Monoclinic Bi4Se3S2Te from first principles

Bi4Se3S2Te was modelled from Bi4Se5Te (C2/m; itself made from Bi2Se3 by substitution) by replacing 40% of the Se by S in an ordered pattern.

PBE+D3(BJ): plane-wave DFT (GPAW), gave the structure
HSE06: hybrid DFT (VASP), at the PBE+D3(BJ) geometry
PET-OMat-S+D3(BJ): machine-learned potential, relaxed for itself

Computing times, on virtual CPUs of a shared server
Method | k-points | One run
PBE+D3(BJ) (GPAW) | 6×3×6 | 3.3 min on 8 CPUs
revTPSS (VASP) | 6×3×6 | not given
HSE06 (VASP) | 3×2×3 | not given
PET-OMat-S+D3(BJ) | n/a | under 1 s on 1 CPU
One run is the wall time to compute the 10-atom cell from scratch, at fixed geometry with those k-points, plus any analysis of its bands, orbitals and charges, which differs between methods.

Spin-orbit coupling is left out of the properties listed below, though the crystal holds Bi and Te. The formation energy's elemental references include the S8 molecule.

The crystal is monoclinic (Cm). Its primitive cell in POSCAR format:
Bi4Se3S2Te
1.0
0 4.1365 0
-0.8578 0 7.0883
9.6243 -2.0682 -0.0293
S Se Te Bi
2 3 1 4
Direct
0.3266 0.1153 0.6531
0.4973 0.5003 0.9945
0.1901 0.395 0.3802
0.8092 0.6042 0.6184
0.6806 0.8869 0.3611
0.9998 0.9994 0.9996
0.6066 0.2078 0.2131
0.8994 0.3108 0.7988
0.0987 0.6844 0.1973
0.3919 0.7961 0.7837

At 0 K, PET-OMat-S+D3(BJ) finds no imaginary vibration in a supercell of 80 atoms. Its PBE+D3(BJ) energy of mixing from Bi4Se5Te and Bi4S5Te in the C2/m structure is +4 meV/atom.

Method | Band gap (eV) | Formation energy (eV/atom) | Volume per atom (Å³) | Bulk modulus (GPa)
PBE+D3(BJ) | 0.22 | −0.359 | 28.21 | n/a
HSE06 | 0.67 | n/a | n/a | n/a
PET-OMat-S+D3(BJ) | n/a | −0.357 | 28.36 | 35

The PBE+D3(BJ) gap is so narrow that the bands may be crossed or inverted.